Relaxed structures: NaY2CuS4

The amount of As in NaY2CuS4 was varied, by putting it in place of one S atom (next to 2 Cu) in cells of 32 and 16 atoms. In each cell the atoms and the lattice relaxed.

As substituting for S (next to 2 Cu) in NaY2CuS4 (Cmcm), 6.25% As, spin-polarized, relaxed in PBEsol:
32
Lattice="0 6.5017 1.9177 0 0.0006 -7.6727 -13.5196 0.0003 -3.8364" pbc="T T T"
S -10.147 0.734 -9.591
Y -12.643 1.74 -9.591
Na -3.38 1.56 -7.72
Cu -10.134 2.039 -7.672
S -11.922 3.48 -7.673
S -8.345 3.489 -7.672
Y -5.91 4.75 -7.672
S -10.133 0.734 -5.754
Y -12.628 1.736 -5.754
Y -7.637 1.74 -5.755
S -5.206 3.004 -5.766
S -1.553 3.004 -5.766
Na -10.133 5.044 -5.755
S -6.824 6.476 -5.764
Cu -3.38 4.429 -5.725
S -13.462 6.48 -5.746
Na -3.38 1.591 -3.798
Cu -10.145 2.039 -3.836
S -11.934 3.489 -3.836
S -8.357 3.479 -3.837
Y -5.93 4.742 -3.838
Y -0.83 4.742 -3.838
As -3.38 5.911 -3.834
Y -7.651 1.736 -1.918
S -5.201 2.988 -1.907
S -1.559 2.988 -1.907
Cu -3.38 4.434 -1.948
Na -10.146 5.043 -1.918
S -13.455 6.475 -1.928
S -6.817 6.48 -1.909
Y -0.85 4.749 0.001
S -3.38 5.721 -0.002

As substituting for S (next to 2 Cu) in NaY2CuS4 (Cmcm), 12.5% As, relaxed in PBEsol (doubtful: the k-mesh, or the interpolation on it, may be too coarse):
16
Lattice="0 0 -3.802 0 6.573 -1.901 13.597 0 0" pbc="T T T"
Na 10.198 1.702 -3.802
Cu 3.399 2.054 -3.802
S 1.617 3.503 -3.802
S 5.181 3.503 -3.802
Y 7.598 4.798 -3.802
Y 12.798 4.798 -3.802
As 10.198 5.95 -3.802
S 3.399 0.733 -1.901
Y 0.902 1.744 -1.901
Y 5.897 1.744 -1.901
S 8.335 3.026 -1.901
S 12.061 3.026 -1.901
Cu 10.198 4.418 -1.901
Na 3.399 5.094 -1.901
S 0.105 6.533 -1.901
S 6.693 6.533 -1.901
